Relaxed structures: TaNbCN

In TaNbCN, every Nb atom was replaced by Ti, Hf or W. Each began in the structure of TaNbCN, and the atoms and the lattice relaxed within its symmetry.

TaHfCN (R3m), relaxed in LDA (VASP):
{"group": "R3m", "cell": {"a": 3.147, "c": 15.461}, "sites": [["C", "3a", 0, 0, 0.9978], ["Hf", "3a", 0, 0, 0.7479], ["N", "3a", 0, 0, 0.5016], ["Ta", "3a", 0, 0, 0.2527]]}

TaWCN (R3m), relaxed in LDA (VASP):
{"group": "R3m", "cell": {"a": 3.106, "c": 15.107}, "sites": [["C", "3a", 0, 0, 0.0023], ["N", "3a", 0, 0, 0.5041], ["Ta", "3a", 0, 0, 0.2558], ["W", "3a", 0, 0, 0.7378]]}

TaWCN (R3m), relaxed in r2SCAN (VASP):
{"group": "R3m", "cell": {"a": 3.135, "c": 15.315}, "sites": [["C", "3a", 0, 0, 0.9978], ["N", "3a", 0, 0, 0.495], ["Ta", "3a", 0, 0, 0.7435], ["W", "3a", 0, 0, 0.2637]]}

TaHfCN (R3m), held on the lattice of TaNbCN, relaxed in LDA (VASP):
{"group": "R3m", "cell": {"a": 3.111, "c": 15.29}, "sites": [["C", "3a", 0, 0, 0.0021], ["Hf", "3a", 0, 0, 0.2518], ["N", "3a", 0, 0, 0.4984], ["Ta", "3a", 0, 0, 0.7476]]}
